Relaxed structures: Ni3Ag3Sn2

Biaxial strain was applied to Ni3Ag3Sn2 in the (001) plane. Positive strain is tensile. The atoms and the rest of the lattice relaxed, so that the only stress is the imposed one.

Ni3Ag3Sn2 (P4mm), unstable to distortion according to a learned potential, relaxed in r2SCAN (VASP):
{"group": "P4mm", "cell": {"a": 4.098, "c": 7.444}, "sites": [["Ag", "1a", 0, 0, 0.9801], ["Ag", "2c", 0, 0.5, 0.2614], ["Ni", "1b", 0.5, 0.5, 0.5361], ["Ni", "2c", 0, 0.5, 0.7377], ["Sn", "1a", 0, 0, 0.5331], ["Sn", "1b", 0.5, 0.5, 0.9525]]}

Ni3Ag3Sn2 (P4mm), unstable to distortion according to a learned potential, relaxed in PBEsol (VASP):
{"group": "P4mm", "cell": {"a": 3.991, "c": 7.647}, "sites": [["Ag", "1a", 0, 0, 0.9824], ["Ag", "2c", 0, 0.5, 0.2601], ["Ni", "1b", 0.5, 0.5, 0.5315], ["Ni", "2c", 0, 0.5, 0.7395], ["Sn", "1a", 0, 0, 0.5303], ["Sn", "1b", 0.5, 0.5, 0.9567]]}

Ni3Ag3Sn2 (P4mm), -1.2% biaxial strain in the (001) plane, relaxed in r2SCAN (VASP):
{"group": "P4mm", "cell": {"a": 4.047, "c": 7.631}, "sites": [["Ag", "1a", 0, 0, 0.9813], ["Ag", "2c", 0, 0.5, 0.2611], ["Ni", "1b", 0.5, 0.5, 0.5348], ["Ni", "2c", 0, 0.5, 0.7384], ["Sn", "1a", 0, 0, 0.5325], ["Sn", "1b", 0.5, 0.5, 0.9523]]}

Ni3Ag3Sn2 (P4mm), -1.2% biaxial strain in the (001) plane, relaxed in PBEsol (VASP):
{"group": "P4mm", "cell": {"a": 3.943, "c": 7.812}, "sites": [["Ag", "1a", 0, 0, 0.9838], ["Ag", "2c", 0, 0.5, 0.26], ["Ni", "1b", 0.5, 0.5, 0.5305], ["Ni", "2c", 0, 0.5, 0.7399], ["Sn", "1a", 0, 0, 0.5298], ["Sn", "1b", 0.5, 0.5, 0.9562]]}

Ni3Ag3Sn2 (P4mm), -2.4% biaxial strain in the (001) plane, relaxed in r2SCAN (VASP):
{"group": "P4mm", "cell": {"a": 3.998, "c": 7.809}, "sites": [["Ag", "1a", 0, 0, 0.9828], ["Ag", "2c", 0, 0.5, 0.261], ["Ni", "1b", 0.5, 0.5, 0.534], ["Ni", "2c", 0, 0.5, 0.7389], ["Sn", "1a", 0, 0, 0.5319], ["Sn", "1b", 0.5, 0.5, 0.9516]]}

Ni3Ag3Sn2 (P4mm), -2.4% biaxial strain in the (001) plane, relaxed in PBEsol (VASP):
{"group": "P4mm", "cell": {"a": 3.895, "c": 7.972}, "sites": [["Ag", "1a", 0, 0, 0.9856], ["Ag", "2c", 0, 0.5, 0.26], ["Ni", "1b", 0.5, 0.5, 0.5298], ["Ni", "2c", 0, 0.5, 0.7401], ["Sn", "1a", 0, 0, 0.5293], ["Sn", "1b", 0.5, 0.5, 0.9552]]}

Ni3Ag3Sn2 (P4mm), -3.6% biaxial strain in the (001) plane, relaxed in r2SCAN (VASP):
{"group": "P4mm", "cell": {"a": 3.949, "c": 7.975}, "sites": [["Ag", "1a", 0, 0, 0.9845], ["Ag", "2c", 0, 0.5, 0.261], ["Ni", "1b", 0.5, 0.5, 0.5328], ["Ni", "2c", 0, 0.5, 0.7391], ["Sn", "1a", 0, 0, 0.5314], ["Sn", "1b", 0.5, 0.5, 0.9509]]}

Ni3Ag3Sn2 (P4mm), -3.6% biaxial strain in the (001) plane, relaxed in PBEsol (VASP):
{"group": "P4mm", "cell": {"a": 3.847, "c": 8.133}, "sites": [["Ag", "1a", 0, 0, 0.9885], ["Ag", "2c", 0, 0.5, 0.2603], ["Ni", "1b", 0.5, 0.5, 0.5291], ["Ni", "2c", 0, 0.5, 0.74], ["Sn", "1a", 0, 0, 0.5288], ["Sn", "1b", 0.5, 0.5, 0.953]]}

Ni3Ag3Sn2 (P4mm), -3.6% biaxial strain in the (001) plane, other dimensions held, relaxed in r2SCAN (VASP):
{"group": "P4mm", "cell": {"a": 3.949, "c": 7.449}, "sites": [["Ag", "1a", 0, 0, 0.9823], ["Ag", "2c", 0, 0.5, 0.2598], ["Ni", "1b", 0.5, 0.5, 0.5296], ["Ni", "2c", 0, 0.5, 0.7397], ["Sn", "1a", 0, 0, 0.5302], ["Sn", "1b", 0.5, 0.5, 0.9588]]}

Ni3Ag3Sn2 (P4mm), -3.6% biaxial strain in the (001) plane, other dimensions held, relaxed in PBEsol (VASP):
{"group": "P4mm", "cell": {"a": 3.847, "c": 7.649}, "sites": [["Ag", "1a", 0, 0, 0.9844], ["Ag", "2c", 0, 0.5, 0.259], ["Ni", "1b", 0.5, 0.5, 0.5264], ["Ni", "2c", 0, 0.5, 0.7409], ["Sn", "1a", 0, 0, 0.5279], ["Sn", "1b", 0.5, 0.5, 0.9616]]}
